CsAg2TlSe2 (P-3m1)

CsAg2TlSe2 was modelled from NaAg2TlSe2 (P-3m1) by replacing Na by Cs.

VASP relaxed the cell in PBEsol, with PBE PAW potentials (Se, Ag, Cs_sv, Tl_d), a 520 eV cutoff, Gaussian smearing of 0.02 eV. A copy was also relaxed with the hybrid HSE06 (VASP), the machine-learned potential PET-OMat-S and r2SCAN (VASP).

Computing times, on virtual CPUs of a shared Intel Xeon server
Method | k-points | One run
PBEsol (VASP) | 7×7×3 | 72 s on 1 CPU
r2SCAN (VASP) | 7×7×3 | 2.7 min on 1 CPU
TPSSh (VASP) | 4×4×2 | 2.1 min on 16 CPUs
HSE06 (VASP) | 4×4×2 | 2.7 min on 12 CPUs
PET-OMat-S | n/a | under 1 s on 1 CPU
One run is the wall time to compute the 6-atom cell from scratch, at fixed geometry with those k-points, plus any analysis of its bands, orbitals and charges, which differs between methods. Semilocal runs correct the energies, forces and stresses of TPSSh (VASP) and HSE06 (VASP) for a coarse k-mesh, and a single run's time leaves them out.

Spin-orbit coupling is left out of the properties listed below, though the crystal holds Tl. The HSE06 k-mesh is coarse, which can put its gap about 0.1 eV off.

The crystal is trigonal (P-3m1). Its primitive cell in fractional coordinates:
a, b, c = 4.487, 4.487, 9.577 Å; α, β, γ = 90°, 90°, 120°
Cs 0 0 0
Se 0.3333 0.6667 0.7327
Se 0.6667 0.3333 0.2673
Ag 0.3333 0.6667 0.2992
Ag 0.6667 0.3333 0.7008
Tl 0 0 0.5

Band gap (eV): PBEsol gives 0.06, HSE06 gives 0.97, r2SCAN gives 0.49
Formation energy (eV/atom): PBEsol gives −0.450, HSE06 gives −0.566, PET-OMat-S gives −0.484, r2SCAN gives −0.575
Volume per atom (Å³): PBEsol gives 27.82, HSE06 gives 29.91, PET-OMat-S gives 30.26, r2SCAN gives 29.28
Bulk modulus (GPa): PBEsol gives 37, PET-OMat-S gives 29, r2SCAN gives 35
Harmonic-mean electron mass (m_e): HSE06 gives 0.118, r2SCAN gives 0.085
Harmonic-mean hole mass (m_e): HSE06 gives 0.57, r2SCAN gives 0.53
Shear modulus (GPa): PBEsol gives 16, PET-OMat-S gives 14, r2SCAN gives 16

The PBEsol gap is so narrow that the bands may be crossed or inverted. GAM in the program VASP disagrees on the volume per atom, giving 33.40 Å³.

At 0 K, PBEsol finds no imaginary vibration at the zone centre.